Relaxed structures: Mg2Zn5O7

One point defect at a time was put into Mg2Zn5O7: O vacancy (site 1 of 7); O vacancy (site 3 of 7); Zn vacancy (site 3 of 5). The perfect cell has 42 atoms. Its lattice was held, and the atoms relaxed.

A neutral O vacancy (site 1 of 7) in Mg2Zn5O7 (R3m), 42-atom cell, relaxed in r2SCAN:
41
Lattice="4.8361 -2.7921 0 -4.8361 -2.7921 0 1.612 -0.9307 -18.3566" pbc="T T T"
O -3.224 -3.709 -16.455
O 0.012 -3.73 -16.455
O 3.212 -3.73 -16.455
Zn -1.605 -2.796 -15.754
Zn 1.612 -2.784 -15.754
Zn 4.829 -2.797 -15.754
O -1.61 -2.793 -13.789
O 1.612 -2.79 -13.789
O 4.834 -2.793 -13.789
Mg 1.612 -4.653 -13.152
Mg 0 -1.862 -13.147
Mg 3.224 -1.861 -13.147
O -1.611 -4.653 -11.177
O 1.611 -4.653 -11.181
O 0 -1.863 -11.177
Zn -3.224 -3.722 -10.486
Zn 0.001 -3.723 -10.48
Zn 3.223 -3.723 -10.486
O 0 -3.723 -8.512
O 3.224 -3.723 -8.52
O 1.612 -0.93 -8.52
Zn -1.615 -2.79 -7.845
Zn 1.615 -2.79 -7.845
Zn 4.836 -2.796 -7.845
O -1.624 -2.785 -5.875
O 1.624 -2.785 -5.875
O 4.836 -2.806 -5.875
Zn -1.593 -4.642 -5.202
Zn 1.593 -4.642 -5.202
Zn 0 -1.884 -5.202
O -1.574 -4.631 -3.23
O 1.574 -4.631 -3.23
O 0 -1.906 -3.23
Zn 3.224 -3.723 -2.65
Zn 1.612 -0.931 -2.65
Zn 0 -3.723 -2.314
O 3.224 -3.723 -0.645
O 1.612 -0.931 -0.645
Mg -1.624 -2.785 -0.068
Mg 1.625 -2.785 -0.068
Mg 0 -0.014 -0.068

A neutral O vacancy (site 1 of 7) in Mg2Zn5O7 (R3m), 42-atom cell, relaxed in PBEsol:
41
Lattice="4.838 -2.7932 0 -4.838 -2.7932 0 1.6127 -0.9311 -18.3378" pbc="T T T"
O -3.225 -3.71 -16.433
O 0.012 -3.731 -16.433
O 3.213 -3.731 -16.433
Zn -1.605 -2.797 -15.738
Zn 1.613 -2.785 -15.738
Zn 4.831 -2.798 -15.738
O -1.611 -2.794 -13.776
O 1.613 -2.791 -13.776
O 4.836 -2.795 -13.776
Mg 1.612 -4.655 -13.14
Mg 0 -1.863 -13.134
Mg 3.226 -1.862 -13.134
O -1.612 -4.655 -11.157
O 1.612 -4.655 -11.161
O 0 -1.863 -11.157
Zn -3.225 -3.723 -10.473
Zn 0.001 -3.725 -10.467
Zn 3.225 -3.725 -10.473
O 0 -3.724 -8.499
O 3.225 -3.724 -8.507
O 1.613 -0.931 -8.507
Zn -1.615 -2.792 -7.838
Zn 1.615 -2.791 -7.838
Zn 4.838 -2.797 -7.838
O -1.624 -2.787 -5.868
O 1.624 -2.787 -5.868
O 4.838 -2.806 -5.868
Zn -1.595 -4.645 -5.201
Zn 1.595 -4.645 -5.201
Zn 0 -1.882 -5.201
O -1.576 -4.634 -3.228
O 1.576 -4.634 -3.228
O 0 -1.904 -3.228
Zn 3.225 -3.724 -2.645
Zn 1.613 -0.931 -2.645
Zn 0 -3.724 -2.338
O 3.226 -3.724 -0.649
O 1.613 -0.931 -0.649
Mg -1.619 -2.79 -0.07
Mg 1.619 -2.79 -0.07
Mg 0 -0.008 -0.07

A neutral O vacancy (site 3 of 7) in Mg2Zn5O7 (R3m), 42-atom cell, relaxed in r2SCAN:
41
Lattice="4.8361 -2.7921 0 -4.8361 -2.7921 0 1.612 -0.9307 -18.3566" pbc="T T T"
O -3.223 -3.722 -16.423
O -0.001 -3.722 -16.432
O 3.224 -3.724 -16.423
Zn 0 -5.583 -15.726
Zn -1.611 -2.793 -15.721
Zn 1.611 -2.793 -15.726
O -1.612 -2.792 -13.74
O 1.612 -2.792 -13.748
O 4.836 -2.792 -13.748
Mg 1.61 -4.652 -13.106
Mg 0.003 -1.86 -13.106
Mg 3.224 -1.865 -13.106
O 1.601 -4.647 -11.121
O 0.012 -1.855 -11.121
O 3.224 -1.875 -11.121
Zn -3.206 -3.713 -10.426
Zn -0.018 -3.713 -10.426
Zn 3.224 -3.743 -10.426
O 3.224 -3.773 -8.445
O -3.181 -3.698 -8.445
O -0.043 -3.698 -8.446
Zn 1.612 -2.792 -7.847
Zn 4.836 -2.792 -7.847
Zn -1.612 -2.792 -7.575
O 1.612 -2.792 -5.864
O 4.836 -2.792 -5.864
Zn 1.745 -4.73 -5.329
Zn -1.612 -4.5 -5.329
Zn -0.133 -1.938 -5.329
O 1.632 -4.665 -3.353
O -1.612 -4.631 -3.353
O -0.019 -1.873 -3.353
Zn 0.017 -3.732 -2.675
Zn 3.224 -3.704 -2.675
Zn 1.595 -0.94 -2.675
O 0.004 -3.725 -0.693
O 3.224 -3.718 -0.693
O 1.608 -0.933 -0.693
Mg -1.612 -2.792 -0.062
Mg 1.612 -2.792 -0.05
Mg 4.836 -2.792 -0.05

A neutral O vacancy (site 3 of 7) in Mg2Zn5O7 (R3m), 42-atom cell, relaxed in PBEsol:
41
Lattice="4.838 -2.7932 0 -4.838 -2.7932 0 1.6127 -0.9311 -18.3378" pbc="T T T"
O -3.224 -3.724 -16.403
O -0.001 -3.724 -16.413
O 3.225 -3.725 -16.403
Zn 0 -5.585 -15.709
Zn -1.611 -2.794 -15.704
Zn 1.611 -2.794 -15.709
O 0 -5.586 -13.736
O -1.612 -2.793 -13.728
O 1.612 -2.793 -13.736
Mg 1.61 -4.654 -13.092
Mg 0.003 -1.86 -13.092
Mg 3.225 -1.865 -13.092
O 1.601 -4.648 -11.099
O 0.012 -1.855 -11.099
O 3.225 -1.876 -11.099
Zn -3.207 -3.714 -10.409
Zn -0.018 -3.714 -10.409
Zn 3.225 -3.745 -10.409
O 3.225 -3.775 -8.429
O -3.181 -3.699 -8.429
O -0.044 -3.699 -8.43
Zn 1.613 -2.793 -7.836
Zn 4.838 -2.793 -7.836
Zn -1.613 -2.793 -7.559
O 1.613 -2.793 -5.856
O 4.838 -2.793 -5.856
Zn 1.747 -4.733 -5.329
Zn -1.613 -4.5 -5.329
Zn -0.134 -1.94 -5.329
O 1.633 -4.667 -3.355
O -1.613 -4.632 -3.355
O -0.02 -1.874 -3.355
Zn 0.017 -3.734 -2.679
Zn 3.225 -3.705 -2.679
Zn 1.596 -0.941 -2.679
O 0.004 -3.727 -0.702
O 3.226 -3.719 -0.702
O 1.608 -0.934 -0.702
Mg -1.613 -2.793 -0.069
Mg 1.613 -2.794 -0.055
Mg 4.838 -2.793 -0.055

A neutral Zn vacancy (site 3 of 5) in Mg2Zn5O7 (R3m), 42-atom cell, spin-polarized, relaxed in r2SCAN:
41
Lattice="4.8361 -2.7921 0 -4.8361 -2.7921 0 1.612 -0.9307 -18.3566" pbc="T T T"
O 0.001 -3.723 -16.409
O 3.224 -3.722 -16.414
O 1.611 -0.931 -16.414
Zn -1.613 -2.792 -15.732
Zn 1.613 -2.792 -15.729
Zn 4.836 -2.793 -15.729
O -1.613 -2.792 -13.767
O 1.612 -2.792 -13.761
O 4.836 -2.792 -13.761
Mg -1.612 -4.652 -13.141
Mg 1.613 -4.654 -13.141
Mg -0.002 -1.862 -13.141
O 1.619 -4.658 -11.171
O -1.612 -4.644 -11.172
O -0.008 -1.866 -11.172
Zn -3.213 -3.716 -10.467
Zn -0.012 -3.716 -10.467
Zn 3.224 -3.736 -10.467
O 0.203 -3.84 -8.568
O 3.224 -3.489 -8.568
O 1.409 -1.048 -8.568
Zn 1.612 -2.792 -7.832
Zn 4.836 -2.792 -7.832
O 1.612 -2.792 -5.873
O 4.836 -2.792 -5.873
O -1.612 -2.792 -5.721
Zn 1.629 -4.663 -5.257
Zn -1.612 -4.635 -5.256
Zn -0.016 -1.871 -5.256
O 1.6 -4.647 -3.266
O 0.012 -1.855 -3.266
O 3.224 -1.876 -3.266
Zn -3.214 -3.717 -2.617
Zn -0.01 -3.717 -2.617
Zn 3.224 -3.735 -2.617
O -3.222 -3.722 -0.645
O -0.002 -3.722 -0.645
O 3.224 -3.725 -0.645
Mg -1.612 -2.792 -0.021
Mg 1.612 -2.792 -0.028
Mg 4.836 -2.792 -0.028

A neutral Zn vacancy (site 3 of 5) in Mg2Zn5O7 (R3m), 42-atom cell, spin-polarized, relaxed in PBEsol:
41
Lattice="4.838 -2.7932 0 -4.838 -2.7932 0 1.6127 -0.9311 -18.3378" pbc="T T T"
O 0.001 -3.725 -16.388
O 3.225 -3.723 -16.394
O 1.612 -0.931 -16.394
Zn -1.614 -2.793 -15.715
Zn 1.613 -2.793 -15.711
Zn 4.838 -2.794 -15.711
O -1.614 -2.793 -13.755
O 1.612 -2.793 -13.749
O 4.838 -2.793 -13.749
Mg -1.613 -4.653 -13.126
Mg 1.614 -4.656 -13.126
Mg -0.002 -1.863 -13.126
O 1.621 -4.66 -11.15
O -1.613 -4.644 -11.15
O -0.01 -1.867 -11.15
Zn -3.214 -3.717 -10.446
Zn -0.013 -3.717 -10.446
Zn 3.225 -3.737 -10.446
O 0.198 -3.838 -8.552
O 3.225 -3.496 -8.553
O 1.415 -1.045 -8.553
Zn 1.613 -2.793 -7.834
Zn 4.838 -2.793 -7.834
O 1.613 -2.794 -5.866
O 4.839 -2.794 -5.866
O -1.612 -2.794 -5.716
Zn 1.632 -4.667 -5.258
Zn -1.612 -4.634 -5.257
Zn -0.018 -1.873 -5.257
O 1.6 -4.648 -3.265
O 0.014 -1.855 -3.264
O 3.226 -1.878 -3.264
Zn -3.213 -3.718 -2.619
Zn -0.011 -3.718 -2.619
Zn 3.226 -3.738 -2.619
O -3.223 -3.723 -0.652
O -0.002 -3.723 -0.652
O 3.226 -3.727 -0.652
Mg -1.612 -2.794 -0.025
Mg 1.613 -2.793 -0.033
Mg 4.838 -2.794 -0.033
